Orthorhombic Mg2Au3Ag3 from first principles

The starting structure is a calculated one from the Alexandria database (agm003329628).

The geometry is from r2SCAN (our DFT code, 500 eV cutoff) under symmetry constraints. Values from PBEsol (our DFT code) and the machine-learned potential PET-OMat-S follow a separate relaxation.

Computing times, on virtual CPUs of a shared AMD EPYC server
Method | k-points | One run
r2SCAN (our DFT code) | 8×8×8 | 84 s on 1 CPU
r2SCAN (VASP) | 8×8×8 | not given
PBEsol (our DFT code) | 8×8×8 | 52 s on 1 CPU
r2SCAN-L (VASP) | 8×8×8 | not given
mBEEF (VASP) | 8×8×8 | not given
r2SCAN+D4 (our DFT code) | 8×8×8 | 65 s on 1 CPU
HSE06 (our DFT code) | 8×8×8 | 72 s on 12 CPUs
PET-OMat-S | n/a | under 1 s on 1 CPU
One run is the wall time to compute the 8-atom cell from scratch, at fixed geometry with those k-points, plus any analysis of its bands, orbitals and charges, which differs between methods.

The density of states is a broadened average over interpolated bands, and can be 20% or more from the value at the Fermi level itself.

Formation energy (eV/atom): r2SCAN gives −0.268, PBEsol gives −0.268, PET-OMat-S gives −0.287
Volume per atom (Å³): r2SCAN gives 17.51, PBEsol gives 17.07, PET-OMat-S gives 18.04
Density of states at E_F (states/eV per atom): r2SCAN gives 0.28, PBEsol gives 0.29
Highest phonon at Γ (cm⁻¹): PBEsol gives 258, PET-OMat-S gives 236

It has no band gap in r2SCAN. It has none in HSE06 either. The force field EAM has no result, as it relaxes the parent to another structure.

At 0 K, PBEsol finds almost no stiffness against one strain.

data_Mg2Au3Ag3
_symmetry_space_group_name_H-M 'Immm'
_symmetry_Int_Tables_number 71
_cell_length_a 4.782
_cell_length_b 4.787
_cell_length_c 12.238
_cell_angle_alpha 90
_cell_angle_beta 90
_cell_angle_gamma 90
loop_
_atom_site_label
_atom_site_fract_x
_atom_site_fract_y
_atom_site_fract_z
Mg1 0 0 0.2528
Ag1 0 0 0
Ag2 0 0.5 0.1231
Au1 0 0 0.5
Au2 0.5 0 0.1338